Crystal record: VZrSe4 (P-6m2)

VZrSe4 was built from MoReS4 (P-6m2; itself made from MoS2 by substitution) by replacing S by Se, then replacing Mo by V, then replacing Re by Zr.

Method
We optimised the atoms and lattice with plane-wave rev-vdW-DF2 in VASP, keeping the symmetry.

Computing times, on virtual CPUs of a shared server
Method | k-points | One run
rev-vdW-DF2 (VASP) | 12×12×3 | 3.1 min on 4 CPUs
One run is the wall time to compute the 6-atom cell from scratch, at fixed geometry with those k-points, plus any analysis of its bands, orbitals and charges, which differs between methods.

The spins were started parallel, and another order may lie lower.

Properties
Method | Formation energy (eV/atom) | Spin moment per atom (μB) | Volume per atom (Å³)
rev-vdW-DF2 | −0.906 | 0.15 | 22.61

It has no band gap in rev-vdW-DF2.

Structure
data_VZrSe4
_symmetry_space_group_name_H-M 'P-6m2'
_symmetry_Int_Tables_number 187
_cell_length_a 3.519
_cell_length_b 3.519
_cell_length_c 12.652
_cell_angle_alpha 90
_cell_angle_beta 90
_cell_angle_gamma 120
loop_
_atom_site_label
_atom_site_fract_x
_atom_site_fract_y
_atom_site_fract_z
Se1 0.6667 0.3333 0.3625
Se2 0.3333 0.6667 0.122
V1 0.6667 0.3333 0
Zr1 0.3333 0.6667 0.5

Zr has 6 Se at 2.67 Å; V has 6 Se at 2.55 Å.